ThNiPb (P-62m)

ThNiPb was derived from ThCoSn (P-62m) by replacing Sn by Pb, then replacing Co by Ni.

r2SCAN: meta-GGA DFT (our DFT code), gave the structure
PBEsol: plane-wave DFT (our DFT code), relaxed for itself
PET-OMat-S: machine-learned potential, relaxed for itself
AM05: plane-wave DFT (VASP), at the r2SCAN geometry

Computing times, on virtual CPUs of a shared Intel Xeon (Granite Rapids) server
Method | k-points | One run
r2SCAN (our DFT code) | 5×5×9 | 2.9 min on 1 CPU
PBEsol (our DFT code) | 5×5×9 | 98 s on 1 CPU
AM05 (VASP) | 5×5×9 | not given
r2SCAN+rVV10 (our DFT code) | 5×5×9 | 1.7 min on 1 CPU
PET-OMat-S | n/a | under 1 s on 1 CPU
One run is the wall time to compute the 9-atom cell from scratch, at fixed geometry with those k-points, plus any analysis of its bands, orbitals and charges, which differs between methods.

The properties listed below are for a state with no moment on Ni. The density of states is a broadened average over interpolated bands, and can be 20% or more from the value at the Fermi level itself.

Hexagonal, P-62m (No. 189), with a = 7.384 Å, c = 4.324 Å
Ni 2c (1/3, 2/3, 0), 1b (0, 0, 1/2)
Pb 3f (0, 0.2624, 0)
Th 3g (0, 0.5973, 1/2)

Property | r2SCAN | PBEsol | PET-OMat-S | AM05
Formation energy (eV/atom) | −0.393 | −0.366 | −0.369 | n/a
Volume per atom (Å³) | 22.69 | 21.97 | 22.82 | n/a
Bulk modulus (GPa) | n/a | n/a | 92 | n/a
Density of states at E_F (states/eV per atom) | 0.61 | 0.82 | n/a | 0.80

It has no band gap in r2SCAN, and the states at the Fermi level are mainly Th d and Ni d.

At 0 K, PET-OMat-S finds no imaginary vibration in a supercell of 18 atoms.